Relaxed structures: Pt5SSe5Te4

In Pt5SSe5Te4, one Se atom in 15 (site 2 of 5) was replaced by P, Br or Bi. All runs used one cell of 45 atoms, in which the atoms and the lattice relaxed.

Pt5SSe5Te4 (P3m1), relaxed in r2SCAN+rVV10:
{"group": "P3m1", "cell": {"a": 3.847, "c": 26.048}, "sites": [["Pt", "1a", 0, 0, 0.0011], ["Pt", "1a", 0, 0, 0.2046], ["Pt", "1a", 0, 0, 0.3951], ["Pt", "1a", 0, 0, 0.5854], ["Pt", "1a", 0, 0, 0.8123], ["S", "1b", "1/3", "2/3", 0.5409], ["Se", "1b", "1/3", "2/3", 0.3458], ["Se", "1b", "1/3", "2/3", 0.9532], ["Se", "1c", "2/3", "1/3", 0.0486], ["Se", "1c", "2/3", "1/3", 0.254], ["Se", "1c", "2/3", "1/3", 0.8618], ["Te", "1b", "1/3", "2/3", 0.1505], ["Te", "1b", "1/3", "2/3", 0.7577], ["Te", "1c", "2/3", "1/3", 0.4491], ["Te", "1c", "2/3", "1/3", 0.6398]]}

Pt5SSe5Te4 (P3m1), relaxed in HSE06+D3(BJ):
{"group": "P3m1", "cell": {"a": 3.825, "c": 24.012}, "sites": [["Pt", "1a", 0, 0, 0.0002], ["Pt", "1a", 0, 0, 0.1913], ["Pt", "1a", 0, 0, 0.4098], ["Pt", "1a", 0, 0, 0.6035], ["Pt", "1a", 0, 0, 0.7968], ["S", "1b", "1/3", "2/3", 0.4568], ["Se", "1b", "1/3", "2/3", 0.0511], ["Se", "1b", "1/3", "2/3", 0.6553], ["Se", "1c", "2/3", "1/3", 0.1388], ["Se", "1c", "2/3", "1/3", 0.7448], ["Se", "1c", "2/3", "1/3", 0.9501], ["Te", "1b", "1/3", "2/3", 0.2489], ["Te", "1b", "1/3", "2/3", 0.8541], ["Te", "1c", "2/3", "1/3", 0.3523], ["Te", "1c", "2/3", "1/3", 0.5461]]}

P substituting for Se (site 2 of 5) in Pt5SSe5Te4 (P3m1), 1 in 15, relaxed in r2SCAN+D3(BJ):
{"group": "P31m", "cell": {"a": 6.652, "c": 25.847}, "sites": [["P", "1a", 0, 0, 0.9581], ["Pt", "3c", 0, 0.3262, 0.9994], ["Pt", "3c", 0, 0.3334, 0.3942], ["Pt", "3c", 0, 0.3334, 0.5859], ["Pt", "3c", 0, 0.3335, 0.2026], ["Pt", "3c", 0, 0.3336, 0.8153], ["S", "1a", 0, 0, 0.541], ["S", "2b", "1/3", "2/3", 0.541], ["Se", "1a", 0, 0, 0.3445], ["Se", "2b", "1/3", "2/3", 0.3446], ["Se", "2b", "1/3", "2/3", 0.9521], ["Se", "3c", 0, 0.6678, 0.2523], ["Se", "3c", 0, 0.6698, 0.8653], ["Se", "3c", 0, 0.6732, 0.0476], ["Te", "1a", 0, 0, 0.1481], ["Te", "1a", 0, 0, 0.7605], ["Te", "2b", "1/3", "2/3", 0.148], ["Te", "2b", "1/3", "2/3", 0.7604], ["Te", "3c", 0, 0.6668, 0.4486], ["Te", "3c", 0, 0.6669, 0.6407]]}

P substituting for Se (site 2 of 5) in Pt5SSe5Te4 (P3m1), 1 in 15, relaxed in rVV10:
{"group": "P31m", "cell": {"a": 6.806, "c": 26.086}, "sites": [["P", "1a", 0, 0, 0.9577], ["Pt", "3c", 0, 0.325, 0.9991], ["Pt", "3c", 0, 0.3333, 0.5881], ["Pt", "3c", 0, 0.3334, 0.395], ["Pt", "3c", 0, 0.3334, 0.2028], ["Pt", "3c", 0, 0.3336, 0.8124], ["S", "1a", 0, 0, 0.5426], ["S", "2b", "1/3", "2/3", 0.5426], ["Se", "1a", 0, 0, 0.3447], ["Se", "2b", "1/3", "2/3", 0.3448], ["Se", "2b", "1/3", "2/3", 0.951], ["Se", "3c", 0, 0.668, 0.2532], ["Se", "3c", 0, 0.6691, 0.8631], ["Se", "3c", 0, 0.6724, 0.048], ["Te", "1a", 0, 0, 0.1475], ["Te", "1a", 0, 0, 0.7572], ["Te", "2b", "1/3", "2/3", 0.1477], ["Te", "2b", "1/3", "2/3", 0.757], ["Te", "3c", 0, 0.6667, 0.6431], ["Te", "3c", 0, 0.6668, 0.4501]]}

P substituting for Se (site 2 of 5) in Pt5SSe5Te4 (P3m1), 1 in 15, relaxed in r2SCAN+rVV10:
{"group": "P31m", "cell": {"a": 6.654, "c": 26.042}, "sites": [["P", "1a", 0, 0, 0.9586], ["Pt", "3c", 0, 0.3263, 0.9997], ["Pt", "3c", 0, 0.3334, 0.3936], ["Pt", "3c", 0, 0.3334, 0.5849], ["Pt", "3c", 0, 0.3335, 0.2028], ["Pt", "3c", 0, 0.3336, 0.8164], ["S", "1a", 0, 0, 0.5403], ["S", "2b", "1/3", "2/3", 0.5403], ["Se", "1a", 0, 0, 0.3442], ["Se", "2b", "1/3", "2/3", 0.3443], ["Se", "2b", "1/3", "2/3", 0.9526], ["Se", "3c", 0, 0.6678, 0.2522], ["Se", "3c", 0, 0.6697, 0.866], ["Se", "3c", 0, 0.6732, 0.0476], ["Te", "1a", 0, 0, 0.1486], ["Te", "1a", 0, 0, 0.7618], ["Te", "2b", "1/3", "2/3", 0.1485], ["Te", "2b", "1/3", "2/3", 0.7617], ["Te", "3c", 0, 0.6668, 0.4478], ["Te", "3c", 0, 0.6669, 0.6395]]}

P substituting for Se (site 2 of 5) in Pt5SSe5Te4 (P3m1), 1 in 15, relaxed in HSE06+D3(BJ):
{"group": "P31m", "cell": {"a": 6.62, "c": 23.899}, "sites": [["P", "1a", 0, 0, 0.9525], ["Pt", "3c", 0, 0.3273, 0.9975], ["Pt", "3c", 0, 0.3334, 0.5912], ["Pt", "3c", 0, 0.3334, 0.3965], ["Pt", "3c", 0, 0.3337, 0.2021], ["Pt", "3c", 0, 0.3338, 0.81], ["S", "1a", 0, 0, 0.5439], ["S", "2b", "1/3", "2/3", 0.5439], ["Se", "1a", 0, 0, 0.3443], ["Se", "2b", "1/3", "2/3", 0.3443], ["Se", "2b", "1/3", "2/3", 0.9477], ["Se", "3c", 0, 0.668, 0.2543], ["Se", "3c", 0, 0.6712, 0.8631], ["Se", "3c", 0, 0.6728, 0.0479], ["Te", "1a", 0, 0, 0.1445], ["Te", "1a", 0, 0, 0.7525], ["Te", "2b", "1/3", "2/3", 0.1443], ["Te", "2b", "1/3", "2/3", 0.7525], ["Te", "3c", 0, 0.6669, 0.4542], ["Te", "3c", 0, 0.6669, 0.6488]]}

Br substituting for Se (site 2 of 5) in Pt5SSe5Te4 (P3m1), 1 in 15, relaxed in r2SCAN+D3(BJ):
{"group": "P31m", "cell": {"a": 6.673, "c": 25.982}, "sites": [["Br", "1a", 0, 0, 0.9501], ["Pt", "3c", 0, 0.3333, 0.5849], ["Pt", "3c", 0, 0.3334, 0.8086], ["Pt", "3c", 0, 0.3335, 0.3949], ["Pt", "3c", 0, 0.334, 0.2055], ["Pt", "3c", 0, 0.341, 0.0057], ["S", "1a", 0, 0, 0.5403], ["S", "2b", "1/3", "2/3", 0.5405], ["Se", "1a", 0, 0, 0.3455], ["Se", "2b", "1/3", "2/3", 0.3459], ["Se", "2b", "1/3", "2/3", 0.9574], ["Se", "3c", 0, 0.6633, 0.8583], ["Se", "3c", 0, 0.6668, 0.2548], ["Se", "3c", 0, 0.67, 0.0525], ["Te", "1a", 0, 0, 0.1506], ["Te", "1a", 0, 0, 0.7538], ["Te", "2b", "1/3", "2/3", 0.1519], ["Te", "2b", "1/3", "2/3", 0.7547], ["Te", "3c", 0, 0.6661, 0.639], ["Te", "3c", 0, 0.6666, 0.4488]]}

Br substituting for Se (site 2 of 5) in Pt5SSe5Te4 (P3m1), 1 in 15, relaxed in rVV10:
{"group": "P31m", "cell": {"a": 6.829, "c": 26.122}, "sites": [["Br", "1a", 0, 0, 0.9468], ["Pt", "3c", 0, 0.3333, 0.5877], ["Pt", "3c", 0, 0.3334, 0.8079], ["Pt", "3c", 0, 0.3335, 0.3958], ["Pt", "3c", 0, 0.3341, 0.2049], ["Pt", "3c", 0, 0.3408, 0.0034], ["S", "1a", 0, 0, 0.5423], ["S", "2b", "1/3", "2/3", 0.5426], ["Se", "1a", 0, 0, 0.3455], ["Se", "2b", "1/3", "2/3", 0.3459], ["Se", "2b", "1/3", "2/3", 0.9543], ["Se", "3c", 0, 0.6627, 0.8584], ["Se", "3c", 0, 0.667, 0.2549], ["Se", "3c", 0, 0.6705, 0.0511], ["Te", "1a", 0, 0, 0.1492], ["Te", "1a", 0, 0, 0.7525], ["Te", "2b", "1/3", "2/3", 0.1504], ["Te", "2b", "1/3", "2/3", 0.7533], ["Te", "3c", 0, 0.6661, 0.6423], ["Te", "3c", 0, 0.6667, 0.4505]]}

Br substituting for Se (site 2 of 5) in Pt5SSe5Te4 (P3m1), 1 in 15, relaxed in r2SCAN+rVV10:
{"group": "P31m", "cell": {"a": 6.673, "c": 26.166}, "sites": [["Br", "1a", 0, 0, 0.9509], ["Pt", "3c", 0, 0.3333, 0.5839], ["Pt", "3c", 0, 0.3334, 0.8095], ["Pt", "3c", 0, 0.3335, 0.3945], ["Pt", "3c", 0, 0.334, 0.2056], ["Pt", "3c", 0, 0.3409, 0.0062], ["S", "1a", 0, 0, 0.5395], ["S", "2b", "1/3", "2/3", 0.5397], ["Se", "1a", 0, 0, 0.3453], ["Se", "2b", "1/3", "2/3", 0.3456], ["Se", "2b", "1/3", "2/3", 0.9581], ["Se", "3c", 0, 0.6634, 0.8589], ["Se", "3c", 0, 0.6668, 0.2546], ["Se", "3c", 0, 0.6699, 0.0528], ["Te", "1a", 0, 0, 0.1509], ["Te", "1a", 0, 0, 0.755], ["Te", "2b", "1/3", "2/3", 0.1522], ["Te", "2b", "1/3", "2/3", 0.7558], ["Te", "3c", 0, 0.6661, 0.6378], ["Te", "3c", 0, 0.6666, 0.4481]]}

Br substituting for Se (site 2 of 5) in Pt5SSe5Te4 (P3m1), 1 in 15, relaxed in HSE06+D3(BJ):
{"group": "P31m", "cell": {"a": 6.639, "c": 24.088}, "sites": [["Br", "1a", 0, 0, 0.946], ["Pt", "3c", 0, 0.3333, 0.8063], ["Pt", "3c", 0, 0.3335, 0.3965], ["Pt", "3c", 0, 0.3336, 0.5895], ["Pt", "3c", 0, 0.3339, 0.2042], ["Pt", "3c", 0, 0.3409, 0.0027], ["S", "1a", 0, 0, 0.5426], ["S", "2b", "1/3", "2/3", 0.543], ["Se", "1a", 0, 0, 0.3447], ["Se", "2b", "1/3", "2/3", 0.3452], ["Se", "2b", "1/3", "2/3", 0.9517], ["Se", "3c", 0, 0.6628, 0.8587], ["Se", "3c", 0, 0.6668, 0.2558], ["Se", "3c", 0, 0.6704, 0.0523], ["Te", "1a", 0, 0, 0.1462], ["Te", "1a", 0, 0, 0.7485], ["Te", "2b", "1/3", "2/3", 0.1476], ["Te", "2b", "1/3", "2/3", 0.7495], ["Te", "3c", 0, 0.6668, 0.4535], ["Te", "3c", 0, 0.6669, 0.6466]]}

Bi substituting for Se (site 2 of 5) in Pt5SSe5Te4 (P3m1), 1 in 15, relaxed in r2SCAN+D3(BJ):
{"group": "P31m", "cell": {"a": 6.692, "c": 25.832}, "sites": [["Bi", "1a", 0, 0, 0.9477], ["Pt", "3c", 0, 0.3315, 0.8097], ["Pt", "3c", 0, 0.3335, 0.5848], ["Pt", "3c", 0, 0.3335, 0.3947], ["Pt", "3c", 0, 0.334, 0.2043], ["Pt", "3c", 0, 0.3405, 0.0061], ["S", "1a", 0, 0, 0.5402], ["S", "2b", "1/3", "2/3", 0.5403], ["Se", "1a", 0, 0, 0.3453], ["Se", "2b", "1/3", "2/3", 0.3455], ["Se", "2b", "1/3", "2/3", 0.9583], ["Se", "3c", 0, 0.6679, 0.8595], ["Se", "3c", 0, 0.6685, 0.2536], ["Se", "3c", 0, 0.6846, 0.0536], ["Te", "1a", 0, 0, 0.1499], ["Te", "1a", 0, 0, 0.7542], ["Te", "2b", "1/3", "2/3", 0.1504], ["Te", "2b", "1/3", "2/3", 0.7556], ["Te", "3c", 0, 0.667, 0.4486], ["Te", "3c", 0, 0.6673, 0.6391]]}

Bi substituting for Se (site 2 of 5) in Pt5SSe5Te4 (P3m1), 1 in 15, relaxed in rVV10:
{"group": "P31m", "cell": {"a": 6.846, "c": 26.12}, "sites": [["Bi", "1a", 0, 0, 0.9457], ["Pt", "3c", 0, 0.3313, 0.8076], ["Pt", "3c", 0, 0.3334, 0.5869], ["Pt", "3c", 0, 0.3335, 0.3954], ["Pt", "3c", 0, 0.334, 0.2048], ["Pt", "3c", 0, 0.3401, 0.0049], ["S", "1a", 0, 0, 0.5418], ["S", "2b", "1/3", "2/3", 0.5419], ["Se", "1a", 0, 0, 0.3454], ["Se", "2b", "1/3", "2/3", 0.3457], ["Se", "2b", "1/3", "2/3", 0.9565], ["Se", "3c", 0, 0.6675, 0.8581], ["Se", "3c", 0, 0.6688, 0.2547], ["Se", "3c", 0, 0.6845, 0.053], ["Te", "1a", 0, 0, 0.1496], ["Te", "1a", 0, 0, 0.7518], ["Te", "2b", "1/3", "2/3", 0.1503], ["Te", "2b", "1/3", "2/3", 0.7532], ["Te", "3c", 0, 0.6671, 0.4499], ["Te", "3c", 0, 0.6672, 0.6414]]}

Bi substituting for Se (site 2 of 5) in Pt5SSe5Te4 (P3m1), 1 in 15, relaxed in r2SCAN+rVV10:
{"group": "P31m", "cell": {"a": 6.694, "c": 25.965}, "sites": [["Bi", "1a", 0, 0, 0.9481], ["Pt", "3c", 0, 0.3315, 0.8105], ["Pt", "3c", 0, 0.3335, 0.5842], ["Pt", "3c", 0, 0.3335, 0.3944], ["Pt", "3c", 0, 0.334, 0.2043], ["Pt", "3c", 0, 0.3406, 0.0063], ["S", "1a", 0, 0, 0.5397], ["S", "2b", "1/3", "2/3", 0.5399], ["Se", "1a", 0, 0, 0.3452], ["Se", "2b", "1/3", "2/3", 0.3454], ["Se", "2b", "1/3", "2/3", 0.9586], ["Se", "3c", 0, 0.6678, 0.8601], ["Se", "3c", 0, 0.6685, 0.2535], ["Se", "3c", 0, 0.6846, 0.0536], ["Te", "1a", 0, 0, 0.1501], ["Te", "1a", 0, 0, 0.7552], ["Te", "2b", "1/3", "2/3", 0.1505], ["Te", "2b", "1/3", "2/3", 0.7565], ["Te", "3c", 0, 0.6669, 0.4482], ["Te", "3c", 0, 0.6672, 0.6383]]}

Bi substituting for Se (site 2 of 5) in Pt5SSe5Te4 (P3m1), 1 in 15, relaxed in HSE06+D3(BJ):
{"group": "P31m", "cell": {"a": 6.651, "c": 24.088}, "sites": [["Bi", "1a", 0, 0, 0.9434], ["Pt", "3c", 0, 0.3313, 0.8048], ["Pt", "3c", 0, 0.3334, 0.5889], ["Pt", "3c", 0, 0.3335, 0.3968], ["Pt", "3c", 0, 0.3345, 0.205], ["Pt", "3c", 0, 0.3418, 0.0042], ["S", "1a", 0, 0, 0.5421], ["S", "2b", "1/3", "2/3", 0.5424], ["Se", "1a", 0, 0, 0.3454], ["Se", "2b", "1/3", "2/3", 0.3455], ["Se", "2b", "1/3", "2/3", 0.9535], ["Se", "3c", 0, 0.666, 0.8571], ["Se", "3c", 0, 0.6686, 0.2564], ["Se", "3c", 0, 0.6843, 0.0538], ["Te", "1a", 0, 0, 0.1482], ["Te", "1a", 0, 0, 0.7466], ["Te", "2b", "1/3", "2/3", 0.148], ["Te", "2b", "1/3", "2/3", 0.7482], ["Te", "3c", 0, 0.6669, 0.4536], ["Te", "3c", 0, 0.6671, 0.6457]]}
